Cubic V6GeAs from first principles

This crystal was modelled from V6GeSi (Pm-3) by replacing Si by As.

How was it computed?
PBEsol: plane-wave DFT (our DFT code), gave the structure
PET-OMat-S: machine-learned potential, relaxed for itself

Computing times, on virtual CPUs of a shared AMD EPYC server
Method | k-points | One run
PBEsol (our DFT code) | 8×8×8 | 19 s on 1 CPU
r2SCAN (our DFT code) | 8×8×8 | 21 s on 1 CPU
HLE17 (VASP) | 8×8×8 | not given
PET-OMat-S | n/a | under 1 s on 1 CPU
One run is the wall time to compute the 8-atom cell from scratch, at fixed geometry with those k-points, plus any analysis of its bands, orbitals and charges, which differs between methods.

The resistivity is only the part that phonons cause in a perfect, ordered crystal, by the Boltzmann equation with harmonic phonons and no thermal expansion. In tests, half of 74 compounds measured 1.1 to 2 times r2SCAN's value, or 1.2 to 2.1 times PBEsol's, in part from their defects. A quarter measured more, carbides often several times as much, and a few about a third less than was computed. With a mean free path under about 3 nm a real metal's resistivity begins to saturate. That is left out, and may be why PBEsol puts titanium's and vanadium's about 25% high. Vanadium's is 60% high in r2SCAN, which makes its coupling too strong.

Where are the atoms?
The crystal is cubic (Pm-3). Its primitive cell in JSON:
{"lattice_angstrom": [[4.6887, 0.0, 0.0], [0.0, 4.6887, 0.0], [0.0, 0.0, 4.6887]], "species": ["As", "V", "V", "V", "V", "V", "V", "Ge"], "fractional": [[0.5, 0.5, 0.5], [0.2538, 0.0, 0.5], [0.7462, 0.0, 0.5], [0.5, 0.2538, 0.0], [0.5, 0.7462, 0.0], [0.0, 0.5, 0.2538], [0.0, 0.5, 0.7462], [0.0, 0.0, 0.0]]}

What does the calculation predict?
Formation energy (eV/atom): PBEsol gives −0.459, PET-OMat-S gives −0.385
Volume per atom (Å³): PBEsol gives 12.88, PET-OMat-S gives 13.39
Resistivity from phonons at 300 K (mean over directions), in μΩ cm: PBEsol gives 88
Bulk modulus (GPa): PBEsol gives 207, PET-OMat-S gives 163

It has no band gap in PBEsol, and the states at the Fermi level are mainly V d.

What is known of its stability?
At 0 K, PBEsol finds no imaginary vibration in a supercell of 216 atoms.